Relaxed structures: Mg2Ni3O8

In Mg2Ni3O8, one O atom in 16 (next to 1 Mg and 2 Ni) was replaced by N, S or Cl. All runs used one cell of 26 atoms, in which the atoms and the lattice relaxed.

Mg2Ni3O8 (C2/m), relaxed in r2SCAN:
{"group": "C2/m", "cell": {"a": 9.934, "b": 5.586, "c": 4.745, "beta": 107.93}, "sites": [["Mg", "4i", 0.2192, 0.5, 0.1424], ["Ni", "2a", 0, 0, 0], ["Ni", "4h", 0, 0.2543, 0.5], ["O", "4i", 0.1026, 0, 0.4013], ["O", "4i", 0.1079, 0.5, 0.435], ["O", "8j", 0.1121, 0.2262, 0.8903]]}

N substituting for O (next to 1 Mg and 2 Ni) in Mg2Ni3O8 (C2/m), 1 in 16, spin-polarized, relaxed in r2SCAN:
26
Lattice="0 -5.5961 0 -5.0063 2.7981 0.0409 3.0285 0 -8.9941" pbc="T T T"
O 1.75 -4.324 -8.512
O 1.75 -1.272 -8.512
Mg 0.006 0 -8.307
O -1.498 -2.798 -7.165
O -1.548 0 -6.985
Ni -2.723 -1.365 -6.708
Ni -2.723 1.365 -6.708
N 1.157 -2.798 -6.375
O 1.113 0 -6.326
Mg -0.56 -2.798 -5.102
O -2.224 -1.531 -4.928
O -2.224 1.531 -4.928
Ni 1.499 0 -4.504
O 0.224 -4.331 -4.022
O 0.224 -1.265 -4.022
Mg -1.513 0 -3.799
O -3.088 -2.798 -2.645
O -3.082 0 -2.495
Ni 0.752 -4.171 -2.255
Ni 0.752 -1.425 -2.255
O -0.422 -2.798 -1.981
O -0.42 0 -1.824
Mg -1.979 -2.798 -0.674
O -3.725 -1.534 -0.451
O -3.725 1.534 -0.451
Ni -4.999 -2.798 0.041

N substituting for O (next to 1 Mg and 2 Ni) in Mg2Ni3O8 (C2/m), 1 in 16, spin-polarized, relaxed in PBEsol:
26
Lattice="0 -5.6169 0 -4.9801 2.8085 0.0453 3.0204 0 -9.0248" pbc="T T T"
Ni -1.95 -2.808 -8.979
O 1.749 -4.347 -8.537
O 1.749 -1.27 -8.537
Mg 0.005 0 -8.341
O -1.487 -2.808 -7.182
O -1.534 0 -6.993
Ni -2.713 -1.368 -6.723
Ni -2.713 1.368 -6.723
N 1.16 -2.808 -6.415
O 1.108 0 -6.346
Mg -0.538 -2.808 -5.123
O -2.205 -1.541 -4.946
O -2.205 1.541 -4.946
Ni 1.494 0 -4.517
O 0.222 -4.35 -4.03
O 0.222 -1.267 -4.03
Mg -1.511 0 -3.82
O -3.071 -2.808 -2.649
O -3.059 0 -2.49
Ni 0.751 -4.191 -2.263
Ni 0.751 -1.426 -2.263
O -0.42 -2.808 -1.995
O -0.413 0 -1.83
Mg -1.959 -2.808 -0.662
O -3.699 -1.543 -0.453
O -3.699 1.543 -0.453

N substituting for O (next to 1 Mg and 2 Ni) in Mg2Ni3O8 (C2/m), 1 in 16, spin-polarized, relaxed in r2SCAN+rVV10:
26
Lattice="0 -5.5806 0 -4.9955 2.7903 0.049 3.0368 0 -8.961" pbc="T T T"
O 1.762 -4.31 -8.485
O 1.762 -1.27 -8.485
Mg 0.022 0 -8.266
O -1.477 -2.79 -7.127
O -1.528 0 -6.945
Ni -2.706 -1.361 -6.675
Ni -2.706 1.361 -6.675
N 1.161 -2.79 -6.354
O 1.117 0 -6.306
Mg -0.552 -2.79 -5.087
O -2.212 -1.525 -4.898
O -2.212 1.525 -4.898
Ni 1.503 0 -4.488
O 0.231 -4.317 -4.012
O 0.231 -1.263 -4.012
Mg -1.5 0 -3.774
O -3.073 -2.79 -2.623
O -3.067 0 -2.472
Ni 0.753 -4.159 -2.247
Ni 0.753 -1.422 -2.247
O -0.422 -2.79 -1.979
O -0.421 0 -1.821
Mg -1.977 -2.79 -0.675
O -3.717 -1.528 -0.437
O -3.717 1.528 -0.437
Ni -4.988 -2.79 0.049

S substituting for O (next to 1 Mg and 2 Ni) in Mg2Ni3O8 (C2/m), 1 in 16, spin-polarized, relaxed in r2SCAN:
26
Lattice="0 -5.7281 0 -4.8001 2.864 -0.1762 2.4862 0 -9.3294" pbc="T T T"
Mg -0.423 0 -8.976
O 1.314 -4.45 -8.773
O 1.314 -1.278 -8.773
O -0.811 -2.864 -7.699
O -1.844 0 -7.519
Ni 1.849 -4.284 -7.016
Ni 1.849 -1.444 -7.016
S 0.207 -2.864 -6.574
O 0.777 0 -6.562
O -2.387 -1.582 -5.409
O -2.387 1.582 -5.409
Ni 1.167 0 -4.742
Mg -1.695 0 -4.354
Mg -1.151 -2.864 -4.185
O -0.039 -4.453 -4.127
O -0.039 -1.275 -4.127
O -3.022 -2.864 -3.145
O -3.045 0 -2.928
Ni -4.153 -1.434 -2.558
Ni -4.153 1.434 -2.558
O -0.535 -2.864 -2.093
O -0.478 0 -1.937
O -3.511 -1.567 -0.813
O -3.511 1.567 -0.813
Mg -1.857 -2.864 -0.562
Ni -4.759 -2.864 -0.238

S substituting for O (next to 1 Mg and 2 Ni) in Mg2Ni3O8 (C2/m), 1 in 16, spin-polarized, relaxed in PBEsol:
26
Lattice="0 -5.7464 0 -4.8231 2.8732 -0.1629 2.5216 0 -9.2645" pbc="T T T"
Mg -0.427 0 -8.892
O 1.329 -4.472 -8.726
O 1.329 -1.275 -8.726
O -0.697 -2.873 -7.643
O -1.843 0 -7.446
Ni 1.886 -4.316 -6.983
Ni 1.886 -1.43 -6.983
S 0.311 -2.873 -6.51
O 0.805 0 -6.543
O -2.375 -1.596 -5.365
O -2.375 1.596 -5.365
Ni 1.187 0 -4.711
Mg -1.7 0 -4.31
Mg -1.143 -2.873 -4.156
O -0.022 -4.47 -4.113
O -0.022 -1.277 -4.113
O -3.039 -2.873 -3.088
O -3.057 0 -2.864
Ni -4.175 -1.438 -2.523
Ni -4.175 1.438 -2.523
O -0.547 -2.873 -2.089
O -0.472 0 -1.931
O -3.561 -1.58 -0.77
O -3.561 1.58 -0.77
Mg -1.898 -2.873 -0.563
Ni 0.001 0 -0.055

S substituting for O (next to 1 Mg and 2 Ni) in Mg2Ni3O8 (C2/m), 1 in 16, spin-polarized, relaxed in r2SCAN+rVV10 (doubtful):
26
Lattice="0 -5.7116 0 -4.7616 2.8558 -0.1691 2.4802 0 -9.3349" pbc="T T T"
Mg -0.396 0 -8.972
O 1.321 -4.432 -8.776
O 1.321 -1.279 -8.776
O -0.889 -2.856 -7.676
O -1.81 0 -7.513
Ni 1.842 -4.266 -7.018
Ni 1.842 -1.445 -7.018
S 0.171 -2.856 -6.575
O 0.771 0 -6.566
O -2.361 -1.573 -5.406
O -2.361 1.573 -5.406
Ni 1.163 0 -4.747
Mg -1.673 0 -4.356
Mg -1.135 -2.856 -4.191
O -0.03 -4.437 -4.125
O -0.03 -1.274 -4.125
O -2.982 -2.856 -3.14
O -3 0 -2.921
Ni -4.108 -1.431 -2.556
Ni -4.108 1.431 -2.556
O -0.518 -2.856 -2.096
O -0.476 0 -1.94
O -3.465 -1.56 -0.815
O -3.465 1.56 -0.815
Mg -1.82 -2.856 -0.567
Ni -4.7 -2.856 -0.23

Cl substituting for O (next to 1 Mg and 2 Ni) in Mg2Ni3O8 (C2/m), 1 in 16, spin-polarized, relaxed in r2SCAN:
26
Lattice="0 -5.7195 0 -5.1299 2.8598 0.1025 3.217 0 -8.9528" pbc="T T T"
O 1.968 -4.446 -8.534
O 1.968 -1.273 -8.534
Mg 0.118 0 -8.226
O -1.515 -2.86 -7.111
O -1.496 0 -6.888
Ni -2.64 -1.43 -6.641
Ni -2.64 1.43 -6.641
Cl 0.807 -2.86 -6.527
O 1.309 0 -6.335
O -2.224 -1.582 -4.803
O -2.224 1.582 -4.803
Mg -0.663 -2.86 -4.492
Ni 1.606 0 -4.492
O 0.322 -4.473 -4.006
O 0.322 -1.247 -4.006
Mg -1.512 0 -3.744
O -3.123 -2.86 -2.548
O -3.128 0 -2.424
Ni -4.297 -1.412 -2.15
Ni -4.297 1.412 -2.15
O -0.385 -2.86 -2.093
O -0.346 0 -1.865
Mg -1.98 -2.86 -0.659
O -3.793 -1.576 -0.378
O -3.793 1.576 -0.378
Ni -5.099 -2.86 0.058

Cl substituting for O (next to 1 Mg and 2 Ni) in Mg2Ni3O8 (C2/m), 1 in 16, spin-polarized, relaxed in PBEsol (doubtful):
26
Lattice="0 -5.7479 0 -5.0951 2.874 0.1131 3.2136 0 -8.9604" pbc="T T T"
O 1.976 -4.471 -8.534
O 1.976 -1.277 -8.534
Mg 0.134 0 -8.241
O -1.493 -2.874 -7.082
O -1.471 0 -6.879
Ni -2.613 -1.439 -6.638
Ni -2.613 1.439 -6.638
Cl 0.835 -2.874 -6.536
O 1.303 0 -6.353
O -2.208 -1.589 -4.812
O -2.208 1.589 -4.812
Mg -0.66 -2.874 -4.453
Ni 1.592 0 -4.502
O 0.317 -4.502 -4.006
O 0.317 -1.246 -4.006
Mg -1.506 0 -3.748
O -3.092 -2.874 -2.543
O -3.093 0 -2.407
O -0.39 -2.874 -2.109
Ni -4.261 -1.422 -2.142
Ni -4.261 1.422 -2.142
O -0.334 0 -1.861
Mg -1.949 -2.874 -0.664
O -3.752 -1.59 -0.37
O -3.752 1.59 -0.37
Ni -5.051 -2.874 0.071

Cl substituting for O (next to 1 Mg and 2 Ni) in Mg2Ni3O8 (C2/m), 1 in 16, spin-polarized, relaxed in r2SCAN+rVV10:
26
Lattice="0 -5.7036 0 -5.12 2.8518 0.1113 3.2271 0 -8.9113" pbc="T T T"
O 1.983 -4.432 -8.5
O 1.983 -1.272 -8.5
Mg 0.136 0 -8.179
O -1.494 -2.852 -7.058
O -1.474 0 -6.841
Ni -2.623 -1.424 -6.601
Ni -2.623 1.424 -6.601
Cl 0.814 -2.852 -6.504
O 1.312 0 -6.311
O -2.216 -1.575 -4.768
O -2.216 1.575 -4.768
Mg -0.66 -2.852 -4.472
Ni 1.608 0 -4.473
O 0.328 -4.459 -3.994
O 0.328 -1.245 -3.994
Mg -1.5 0 -3.717
O -3.109 -2.852 -2.525
O -3.113 0 -2.399
O -0.385 -2.852 -2.088
Ni -4.284 -1.407 -2.131
Ni -4.284 1.407 -2.131
O -0.345 0 -1.858
Mg -1.973 -2.852 -0.658
O -3.784 -1.571 -0.361
O -3.784 1.571 -0.361
Ni -5.086 -2.852 0.07
